Computed properties of RhPt3O8 (P2/m)

This crystal was derived from RhIr3O8 (P2/m; itself made from IrO2 by substitution) by replacing Ir by Pt.

How was it computed?
Structure relaxed by PBE in our DFT code. Also run on that structure: r2SCAN (VASP). Relaxed separately: the machine-learned potential MACE-MPA-0.

Computing times, on virtual CPUs of a shared Intel Xeon (Granite Rapids) server
Method | k-points | One run
PBE (our DFT code) | 8×11×4 | 62 s on 8 CPUs
r2SCAN (VASP) | 8×11×4 | not given
HSE03 (our DFT code) | 4×6×2 | 3.7 min on 4 CPUs
MACE-MPA-0 | n/a | under 1 s on 1 CPU
One run is the wall time to compute the 12-atom cell from scratch, at fixed geometry with those k-points, plus any analysis of its bands, orbitals and charges, which differs between methods.

The density of states is a broadened average over interpolated bands, and can be 20% or more from the value at the Fermi level itself. The orbitals' densities at the program's own Fermi level add up to more than the PBE density of states. Two such values in three are over 10% too low, and some by half. PBE often misses the gap of magnetic compounds like this one. The spins were started parallel, and another order may lie lower.

Where are the atoms?
The crystal is monoclinic (P2/m). Its primitive cell in POSCAR format:
RhPt3O8
1.0
-4.6017 0 -0.0044
0 -3.1601 0
0.0089 0 9.0407
O Rh Pt
8 1 3
Direct
0.3566 0 0.3687
0.1634 0.5 0.1081
0.6561 0 0.1337
0.8602 0.5 0.3781
0.3439 0 0.8663
0.1398 0.5 0.6219
0.6434 0 0.6313
0.8366 0.5 0.8919
0 0 0
0.4996 0.5 0.2483
0.5004 0.5 0.7517
0 0 0.5

What does the calculation predict?
Property | Method and value
Formation energy (eV/atom) | PBE gives −0.550, MACE-MPA-0 gives −0.698
Spin moment per atom (μB) | PBE gives 0.07, r2SCAN gives 0.08
Volume per atom (Å³) | PBE gives 10.96, MACE-MPA-0 gives 11.06
Bulk modulus (GPa) | MACE-MPA-0 gives 172
Density of states within 0.4 eV of E_F (states/eV per atom) | PBE gives 0.34, r2SCAN gives 0.25

It has no band gap in PBE, and the states at the Fermi level are mainly O p, Rh d and Pt d.

What is known of its stability?
At 0 K, MACE-MPA-0 finds no imaginary vibration in a supercell of 48 atoms.